Relaxed structures: Ba3SrFe2O9

One point defect at a time was put into Ba3SrFe2O9: O vacancy (6-fold site); Fe vacancy. The perfect cell has 45 atoms. Its lattice was held, and the atoms relaxed.

Ba3SrFe2O9 (P-3m1), spin-polarized, not the ground state, relaxed in r2SCAN:
{"group": "P-3m1", "cell": {"a": 5.721, "c": 7.345}, "sites": [["Ba", "1a", 0, 0, 0], ["Ba", "2d", "1/3", "2/3", 0.2966], ["Fe", "2d", "1/3", "2/3", 0.838], ["O", "3e", 0, 0.5, 0], ["O", "6i", 0.1846, 0.3692, 0.7051], ["Sr", "1b", 0, 0, 0.5]]}

Ba3SrFe2O9 (P-3m1), spin-polarized, not the ground state, relaxed in r2SCAN+rVV10:
{"group": "P-3m1", "cell": {"a": 5.703, "c": 7.271}, "sites": [["Ba", "1a", 0, 0, 0], ["Ba", "2d", "1/3", "2/3", 0.3024], ["Fe", "2d", "1/3", "2/3", 0.8389], ["O", "3e", 0, 0.5, 0], ["O", "6i", 0.1848, 0.3696, 0.7036], ["Sr", "1b", 0, 0, 0.5]]}

A neutral O vacancy (6-fold site) in Ba3SrFe2O9 (P-3m1), 45-atom cell, spin-polarized, not the ground state, relaxed in r2SCAN:
{"group": "P-1", "cell": {"a": 9.31, "b": 9.31, "c": 9.31, "alpha": 64.3, "beta": 64.3, "gamma": 64.3}, "sites": [["Ba", "1h", 0.5, 0.5, 0.5], ["Ba", "2i", 0.0703, 0.3949, 0.7332], ["Ba", "2i", 0.1549, 0.1709, 0.1714], ["Ba", "2i", 0.2643, 0.9322, 0.598], ["Ba", "2i", 0.3906, 0.7246, 0.069], ["Fe", "2i", 0.1045, 0.7741, 0.4514], ["Fe", "2i", 0.2235, 0.547, 0.8941], ["Fe", "2i", 0.4479, 0.1136, 0.7678], ["O", "1b", 0, 0, 0.5], ["O", "1c", 0, 0.5, 0], ["O", "2i", 0.0652, 0.8829, 0.2544], ["O", "2i", 0.0847, 0.268, 0.4485], ["O", "2i", 0.117, 0.7491, 0.9265], ["O", "2i", 0.167, 0.68, 0.6429], ["O", "2i", 0.2148, 0.586, 0.3989], ["O", "2i", 0.2587, 0.0645, 0.9025], ["O", "2i", 0.2645, 0.4571, 0.0836], ["O", "2i", 0.3209, 0.3495, 0.8382], ["O", "2i", 0.3576, 0.8368, 0.3067], ["O", "2i", 0.3947, 0.2125, 0.5746], ["O", "2i", 0.4123, 0.6004, 0.7815], ["O", "2i", 0.4429, 0.0999, 0.2263], ["Sr", "1a", 0, 0, 0], ["Sr", "2i", 0.3372, 0.3317, 0.3278]]}

A neutral O vacancy (6-fold site) in Ba3SrFe2O9 (P-3m1), 45-atom cell, spin-polarized, not the ground state, relaxed in PBEsol:
{"group": "P-1", "cell": {"a": 9.286, "b": 9.286, "c": 9.286, "alpha": 63.72, "beta": 63.72, "gamma": 63.72}, "sites": [["Ba", "1h", 0.5, 0.5, 0.5], ["Ba", "2i", 0.0676, 0.404, 0.7423], ["Ba", "2i", 0.1715, 0.1698, 0.1565], ["Ba", "2i", 0.2776, 0.9261, 0.6055], ["Ba", "2i", 0.4023, 0.7349, 0.0655], ["Fe", "2i", 0.1264, 0.7635, 0.4433], ["Fe", "2i", 0.2244, 0.5512, 0.8887], ["Fe", "2i", 0.4414, 0.1154, 0.7826], ["O", "1c", 0, 0.5, 0], ["O", "1d", 0.5, 0, 0], ["O", "2i", 0.0647, 0.8985, 0.2592], ["O", "2i", 0.0856, 0.234, 0.4441], ["O", "2i", 0.1187, 0.7475, 0.9306], ["O", "2i", 0.1655, 0.6777, 0.6558], ["O", "2i", 0.2066, 0.5773, 0.4005], ["O", "2i", 0.2485, 0.071, 0.8843], ["O", "2i", 0.2669, 0.4466, 0.0824], ["O", "2i", 0.3179, 0.8332, 0.3449], ["O", "2i", 0.3368, 0.3342, 0.8311], ["O", "2i", 0.3999, 0.2225, 0.5856], ["O", "2i", 0.42, 0.5961, 0.7805], ["O", "2i", 0.4507, 0.0775, 0.2661], ["Sr", "1a", 0, 0, 0], ["Sr", "2i", 0.3292, 0.3256, 0.3367]]}

A neutral O vacancy (6-fold site) in Ba3SrFe2O9 (P-3m1), 45-atom cell, spin-polarized, not the ground state, relaxed in r2SCAN+rVV10:
{"group": "P-1", "cell": {"a": 9.241, "b": 9.241, "c": 9.241, "alpha": 64.61, "beta": 64.61, "gamma": 64.61}, "sites": [["Ba", "1h", 0.5, 0.5, 0.5], ["Ba", "2i", 0.0683, 0.3936, 0.7302], ["Ba", "2i", 0.1545, 0.1707, 0.1717], ["Ba", "2i", 0.2673, 0.935, 0.5978], ["Ba", "2i", 0.3899, 0.7237, 0.0678], ["Fe", "2i", 0.1081, 0.774, 0.4506], ["Fe", "2i", 0.2227, 0.5485, 0.8908], ["Fe", "2i", 0.4469, 0.1183, 0.7695], ["O", "1b", 0, 0, 0.5], ["O", "1c", 0, 0.5, 0], ["O", "2i", 0.0653, 0.8808, 0.2542], ["O", "2i", 0.0829, 0.2691, 0.449], ["O", "2i", 0.1188, 0.749, 0.9271], ["O", "2i", 0.1677, 0.6762, 0.6485], ["O", "2i", 0.215, 0.5837, 0.3995], ["O", "2i", 0.259, 0.0632, 0.9032], ["O", "2i", 0.2657, 0.4557, 0.0813], ["O", "2i", 0.3255, 0.3432, 0.835], ["O", "2i", 0.3515, 0.8333, 0.3137], ["O", "2i", 0.3945, 0.2084, 0.5737], ["O", "2i", 0.4133, 0.5997, 0.7814], ["O", "2i", 0.4434, 0.0954, 0.2273], ["Sr", "1a", 0, 0, 0], ["Sr", "2i", 0.3373, 0.3303, 0.3265]]}

A neutral Fe vacancy in Ba3SrFe2O9 (P-3m1), 45-atom cell, spin-polarized, not the ground state, relaxed in r2SCAN (doubtful: the result may have an error that comes from the set-up or the analysis):
{"group": "R3", "cell": {"a": 9.908, "c": 22.034}, "sites": [["Ba", "3a", 0, 0, 0.1047], ["Ba", "3a", 0, 0, 0.4185], ["Ba", "3a", 0, 0, 0.7737], ["Ba", "9b", 0.0005, 0.335, 0.5663], ["Ba", "9b", 0.0084, 0.6712, 0.9999], ["Fe", "3a", 0, 0, 0.6171], ["Fe", "3a", 0, 0, 0.948], ["Fe", "9b", 0.0011, 0.3293, 0.7228], ["O", "9b", 0.0017, 0.4786, 0.7659], ["O", "9b", 0.0021, 0.4926, 0.4314], ["O", "9b", 0.0042, 0.2044, 0.3365], ["O", "9b", 0.0051, 0.8522, 0.9012], ["O", "9b", 0.0102, 0.163, 0.6694], ["O", "9b", 0.1264, 0.1251, 0.2203], ["O", "9b", 0.1498, 0.3376, 0.4342], ["O", "9b", 0.1532, 0.1462, 0.5723], ["O", "9b", 0.163, 0.0097, 0.9984], ["Sr", "9b", 0.0061, 0.6685, 0.1674]]}

A neutral Fe vacancy in Ba3SrFe2O9 (P-3m1), 45-atom cell, spin-polarized, not the ground state, relaxed in PBEsol (doubtful: the result may have an error that comes from the set-up or the analysis):
{"group": "R3", "cell": {"a": 9.802, "c": 22.086}, "sites": [["Ba", "3a", 0, 0, 0.1044], ["Ba", "3a", 0, 0, 0.4373], ["Ba", "3a", 0, 0, 0.7499], ["Ba", "9b", 0.0007, 0.3324, 0.2351], ["Ba", "9b", 0.0062, 0.67, 0.3338], ["Fe", "3a", 0, 0, 0.2821], ["Fe", "3a", 0, 0, 0.951], ["Fe", "9b", 0.0016, 0.3302, 0.0555], ["O", "9b", 0.0016, 0.4808, 0.0984], ["O", "9b", 0.0018, 0.4932, 0.7646], ["O", "9b", 0.0033, 0.2016, 0.669], ["O", "9b", 0.0048, 0.8508, 0.2357], ["O", "9b", 0.0102, 0.1643, 0.0029], ["O", "9b", 0.1252, 0.1246, 0.5527], ["O", "9b", 0.1509, 0.337, 0.7666], ["O", "9b", 0.1543, 0.1482, 0.9064], ["O", "9b", 0.1645, 0.0099, 0.3325], ["Sr", "9b", 0.0061, 0.6676, 0.5009]]}

A neutral Fe vacancy in Ba3SrFe2O9 (P-3m1), 45-atom cell, spin-polarized, not the ground state, relaxed in r2SCAN+rVV10 (doubtful: the result may have an error that comes from the set-up or the analysis):
{"group": "R3", "cell": {"a": 9.878, "c": 21.814}, "sites": [["Ba", "3a", 0, 0, 0.1049], ["Ba", "3a", 0, 0, 0.4202], ["Ba", "3a", 0, 0, 0.7751], ["Ba", "9b", 0.0005, 0.332, 0.8979], ["Ba", "9b", 0.0096, 0.6712, 0.9998], ["Fe", "3a", 0, 0, 0.6172], ["Fe", "3a", 0, 0, 0.9481], ["Fe", "9b", 0.0014, 0.3293, 0.7223], ["O", "9b", 0.0015, 0.4785, 0.7662], ["O", "9b", 0.002, 0.4921, 0.4321], ["O", "9b", 0.0041, 0.2034, 0.3358], ["O", "9b", 0.0051, 0.8524, 0.9008], ["O", "9b", 0.0098, 0.1633, 0.6696], ["O", "9b", 0.1261, 0.1249, 0.2214], ["O", "9b", 0.1498, 0.3371, 0.4345], ["O", "9b", 0.153, 0.1459, 0.5718], ["O", "9b", 0.1641, 0.0101, 0.9987], ["Sr", "9b", 0.0062, 0.6693, 0.1676]]}
